Relaxed structures: YVO4

The crystal structure of YVO4 was changed from I41/amd to P2/c, Cmcm or I41/a. The composition was held, and the atoms and the lattice relaxed within each structure's symmetry.

YVO4 (I41/amd), relaxed in TM (VASP):
{"group": "I4_1/amd", "origin": 2, "cell": {"a": 7.134, "c": 6.3}, "sites": [["O", "16h", 0, 0.0646, 0.7004], ["V", "4a", 0, 0.25, 0.875], ["Y", "4b", 0, 0.25, 0.375]]}

YVO4 (P4/nbm), relaxed in r2SCAN (our DFT code):
{"group": "P4/nbm", "origin": 2, "cell": {"a": 5.442, "c": 4.734}, "sites": [["O", "8m", 0.0795, 0.5795, 0.2618], ["V", "2d", 0.25, 0.75, 0.5], ["Y", "2a", 0.25, 0.25, 0]]}

YVO4 (P4/nbm), relaxed in TM (VASP):
{"group": "P4/nbm", "origin": 2, "cell": {"a": 5.44, "c": 4.75}, "sites": [["O", "8m", 0.0777, 0.5777, 0.2605], ["V", "2d", 0.25, 0.75, 0.5], ["Y", "2a", 0.25, 0.25, 0]]}

YVO4 (Cmcm), relaxed in r2SCAN (our DFT code):
{"group": "Cmcm", "cell": {"a": 5.781, "b": 8.639, "c": 7.165}, "sites": [["O", "8f", 0, 0.2555, 0.5582], ["O", "8g", 0.2452, 0.0244, 0.25], ["V", "4c", 0, 0.3648, 0.75], ["Y", "4a", 0, 0, 0]]}

YVO4 (Cmcm), relaxed in PBEsol (VASP):
{"group": "Cmcm", "cell": {"a": 5.76, "b": 8.644, "c": 7.121}, "sites": [["O", "8f", 0, 0.2539, 0.5567], ["O", "8g", 0.2442, 0.0249, 0.25], ["V", "4c", 0, 0.364, 0.75], ["Y", "4a", 0, 0, 0]]}

YVO4 (Cmcm), relaxed in TM (VASP):
{"group": "Cmcm", "cell": {"a": 5.807, "b": 8.493, "c": 7.165}, "sites": [["O", "8f", 0, 0.2611, 0.5543], ["O", "8g", 0.2436, 0.0164, 0.25], ["V", "4c", 0, 0.3713, 0.75], ["Y", "4a", 0, 0, 0]]}

YVO4 (I41/a), relaxed in TM (VASP):
{"group": "I4_1/a", "origin": 2, "cell": {"a": 5.037, "c": 11.19}, "sites": [["O", "16f", 0.1467, 0.4958, 0.7936], ["V", "4a", 0, 0.25, 0.125], ["Y", "4b", 0, 0.25, 0.625]]}
